Relaxed structures: InB3N2As2

Hydrostatic pressure was applied to InB3N2As2. The atoms and the lattice relaxed at each pressure.

InB3N2As2 (R3m), unstable to distortion according to a learned potential, relaxed in r2SCAN (VASP):
{"group": "R3m", "cell": {"a": 3.28, "c": 31.981}, "sites": [["As", "3a", 0, 0, 0.0695], ["As", "3a", 0, 0, 0.8228], ["B", "3a", 0, 0, 0.2461], ["B", "3a", 0, 0, 0.5135], ["B", "3a", 0, 0, 0.7583], ["In", "3a", 0, 0, 0.987], ["N", "3a", 0, 0, 0.2913], ["N", "3a", 0, 0, 0.5615]]}

InB3N2As2 (R3m), unstable to distortion according to a learned potential, relaxed in LDA (CP2K):
{"group": "R3m", "cell": {"a": 3.232, "c": 31.754}, "sites": [["As", "3a", 0, 0, 0.1774], ["As", "3a", 0, 0, 0.9302], ["B", "3a", 0, 0, 0.2415], ["B", "3a", 0, 0, 0.4866], ["B", "3a", 0, 0, 0.7545], ["In", "3a", 0, 0, 0.0124], ["N", "3a", 0, 0, 0.4385], ["N", "3a", 0, 0, 0.7089]]}

InB3N2As2 (R3m), at 4 GPa, relaxed in PBEsol (VASP):
{"group": "R3m", "cell": {"a": 3.231, "c": 31.755}, "sites": [["As", "3a", 0, 0, 0.1774], ["As", "3a", 0, 0, 0.9307], ["B", "3a", 0, 0, 0.2416], ["B", "3a", 0, 0, 0.4864], ["B", "3a", 0, 0, 0.7544], ["In", "3a", 0, 0, 0.0125], ["N", "3a", 0, 0, 0.4382], ["N", "3a", 0, 0, 0.7088]]}

InB3N2As2 (R3m), at 4 GPa, relaxed in r2SCAN (VASP):
{"group": "R3m", "cell": {"a": 3.248, "c": 31.767}, "sites": [["As", "3a", 0, 0, 0.1774], ["As", "3a", 0, 0, 0.9306], ["B", "3a", 0, 0, 0.2417], ["B", "3a", 0, 0, 0.4866], ["B", "3a", 0, 0, 0.7541], ["In", "3a", 0, 0, 0.0126], ["N", "3a", 0, 0, 0.4384], ["N", "3a", 0, 0, 0.7086]]}

InB3N2As2 (R3m), at 4 GPa, relaxed in LDA (CP2K):
{"group": "R3m", "cell": {"a": 3.201, "c": 31.544}, "sites": [["As", "3a", 0, 0, 0.0697], ["As", "3a", 0, 0, 0.8225], ["B", "3a", 0, 0, 0.2453], ["B", "3a", 0, 0, 0.5133], ["B", "3a", 0, 0, 0.7585], ["In", "3a", 0, 0, 0.9879], ["N", "3a", 0, 0, 0.2912], ["N", "3a", 0, 0, 0.5616]]}

InB3N2As2 (R3m), at 8 GPa, relaxed in PBEsol (VASP):
{"group": "R3m", "cell": {"a": 3.202, "c": 31.571}, "sites": [["As", "3a", 0, 0, 0.0692], ["As", "3a", 0, 0, 0.8224], ["B", "3a", 0, 0, 0.2454], ["B", "3a", 0, 0, 0.5136], ["B", "3a", 0, 0, 0.7584], ["In", "3a", 0, 0, 0.9878], ["N", "3a", 0, 0, 0.2912], ["N", "3a", 0, 0, 0.5619]]}

InB3N2As2 (R3m), at 8 GPa, relaxed in r2SCAN (VASP):
{"group": "R3m", "cell": {"a": 3.22, "c": 31.573}, "sites": [["As", "3a", 0, 0, 0.1775], ["As", "3a", 0, 0, 0.9306], ["B", "3a", 0, 0, 0.2417], ["B", "3a", 0, 0, 0.4867], ["B", "3a", 0, 0, 0.7543], ["In", "3a", 0, 0, 0.0123], ["N", "3a", 0, 0, 0.4383], ["N", "3a", 0, 0, 0.7086]]}

InB3N2As2 (R3m), at 8 GPa, relaxed in LDA (CP2K):
{"group": "R3m", "cell": {"a": 3.174, "c": 31.356}, "sites": [["As", "3a", 0, 0, 0.1776], ["As", "3a", 0, 0, 0.9304], ["B", "3a", 0, 0, 0.2415], ["B", "3a", 0, 0, 0.4868], ["B", "3a", 0, 0, 0.7548], ["In", "3a", 0, 0, 0.0117], ["N", "3a", 0, 0, 0.4384], ["N", "3a", 0, 0, 0.7088]]}

InB3N2As2 (R3m), at 12 GPa, relaxed in PBEsol (VASP):
{"group": "R3m", "cell": {"a": 3.174, "c": 31.421}, "sites": [["As", "3a", 0, 0, 0.1777], ["As", "3a", 0, 0, 0.9309], ["B", "3a", 0, 0, 0.2416], ["B", "3a", 0, 0, 0.4864], ["B", "3a", 0, 0, 0.7547], ["In", "3a", 0, 0, 0.0119], ["N", "3a", 0, 0, 0.438], ["N", "3a", 0, 0, 0.7088]]}

InB3N2As2 (R3m), at 12 GPa, relaxed in r2SCAN (VASP):
{"group": "R3m", "cell": {"a": 3.194, "c": 31.404}, "sites": [["As", "3a", 0, 0, 0.0693], ["As", "3a", 0, 0, 0.8224], ["B", "3a", 0, 0, 0.2456], ["B", "3a", 0, 0, 0.5132], ["B", "3a", 0, 0, 0.7583], ["In", "3a", 0, 0, 0.988], ["N", "3a", 0, 0, 0.2914], ["N", "3a", 0, 0, 0.5618]]}

InB3N2As2 (R3m), at 12 GPa, relaxed in LDA (CP2K):
{"group": "R3m", "cell": {"a": 3.149, "c": 31.195}, "sites": [["As", "3a", 0, 0, 0.1777], ["As", "3a", 0, 0, 0.9304], ["B", "3a", 0, 0, 0.2415], ["B", "3a", 0, 0, 0.4869], ["B", "3a", 0, 0, 0.755], ["In", "3a", 0, 0, 0.0115], ["N", "3a", 0, 0, 0.4383], ["N", "3a", 0, 0, 0.7089]]}

InB3N2As2 (R3m), at 16 GPa, relaxed in PBEsol (VASP):
{"group": "R3m", "cell": {"a": 3.149, "c": 31.294}, "sites": [["As", "3a", 0, 0, 0.069], ["As", "3a", 0, 0, 0.8222], ["B", "3a", 0, 0, 0.2452], ["B", "3a", 0, 0, 0.5137], ["B", "3a", 0, 0, 0.7585], ["In", "3a", 0, 0, 0.9884], ["N", "3a", 0, 0, 0.2911], ["N", "3a", 0, 0, 0.562]]}

InB3N2As2 (R3m), at 16 GPa, relaxed in r2SCAN (VASP):
{"group": "R3m", "cell": {"a": 3.17, "c": 31.242}, "sites": [["As", "3a", 0, 0, 0.0692], ["As", "3a", 0, 0, 0.8223], ["B", "3a", 0, 0, 0.2455], ["B", "3a", 0, 0, 0.5132], ["B", "3a", 0, 0, 0.7583], ["In", "3a", 0, 0, 0.9882], ["N", "3a", 0, 0, 0.2914], ["N", "3a", 0, 0, 0.5619]]}

InB3N2As2 (R3m), at 16 GPa, relaxed in LDA (CP2K):
{"group": "R3m", "cell": {"a": 3.126, "c": 31.047}, "sites": [["As", "3a", 0, 0, 0.0696], ["As", "3a", 0, 0, 0.8222], ["B", "3a", 0, 0, 0.2449], ["B", "3a", 0, 0, 0.5131], ["B", "3a", 0, 0, 0.7585], ["In", "3a", 0, 0, 0.9888], ["N", "3a", 0, 0, 0.2911], ["N", "3a", 0, 0, 0.5618]]}
